Relaxed structures: CaMgIn2

In CaMgIn2, every In atom was replaced by Al, Ga or Tl. Each began in the structure of CaMgIn2, and the atoms and the lattice relaxed within its symmetry.

CaMgIn2 (Fm-3m), relaxed in MS0 (VASP):
{"group": "Fm-3m", "cell": {"a": 7.398}, "sites": [["Ca", "4a", 0, 0, 0], ["In", "8c", 0.25, 0.25, 0.25], ["Mg", "4b", 0, 0, 0.5]]}

CaMgAl2 (Fm-3m), unstable to distortion according to a learned potential, relaxed in PBEsol (VASP):
{"group": "Fm-3m", "cell": {"a": 6.979}, "sites": [["Al", "8c", 0.25, 0.25, 0.25], ["Ca", "4a", 0, 0, 0], ["Mg", "4b", 0, 0, 0.5]]}

CaMgAl2 (Fm-3m), unstable to distortion according to a learned potential, relaxed in MS0 (VASP):
{"group": "Fm-3m", "cell": {"a": 7.073}, "sites": [["Al", "8c", 0.25, 0.25, 0.25], ["Ca", "4a", 0, 0, 0], ["Mg", "4b", 0, 0, 0.5]]}

CaMgGa2 (Fm-3m), relaxed in MS0 (VASP):
{"group": "Fm-3m", "cell": {"a": 6.962}, "sites": [["Ca", "4a", 0, 0, 0], ["Ga", "8c", 0.25, 0.25, 0.25], ["Mg", "4b", 0, 0, 0.5]]}

CaMgTl2 (Fm-3m), relaxed in r2SCAN (VASP):
{"group": "Fm-3m", "cell": {"a": 7.461}, "sites": [["Ca", "4a", 0, 0, 0], ["Mg", "4b", 0, 0, 0.5], ["Tl", "8c", 0.25, 0.25, 0.25]]}

CaMgTl2 (Fm-3m), relaxed in PBEsol (VASP):
{"group": "Fm-3m", "cell": {"a": 7.401}, "sites": [["Ca", "4a", 0, 0, 0], ["Mg", "4b", 0, 0, 0.5], ["Tl", "8c", 0.25, 0.25, 0.25]]}

CaMgTl2 (Fm-3m), relaxed in MS0 (VASP):
{"group": "Fm-3m", "cell": {"a": 7.448}, "sites": [["Ca", "4a", 0, 0, 0], ["Mg", "4b", 0, 0, 0.5], ["Tl", "8c", 0.25, 0.25, 0.25]]}

CaMgAl2 (Fm-3m), held on the lattice of CaMgIn2, relaxed in r2SCAN (VASP):
{"group": "Fm-3m", "cell": {"a": 7.393}, "sites": [["Al", "8c", 0.25, 0.25, 0.25], ["Ca", "4a", 0, 0, 0], ["Mg", "4b", 0, 0, 0.5]]}

CaMgAl2 (Fm-3m), held on the lattice of CaMgIn2, relaxed in PBEsol (VASP):
{"group": "Fm-3m", "cell": {"a": 7.326}, "sites": [["Al", "8c", 0.25, 0.25, 0.25], ["Ca", "4a", 0, 0, 0], ["Mg", "4b", 0, 0, 0.5]]}

CaMgAl2 (Fm-3m), held on the lattice of CaMgIn2, relaxed in MS0 (VASP):
{"group": "Fm-3m", "cell": {"a": 7.398}, "sites": [["Al", "8c", 0.25, 0.25, 0.25], ["Ca", "4a", 0, 0, 0], ["Mg", "4b", 0, 0, 0.5]]}
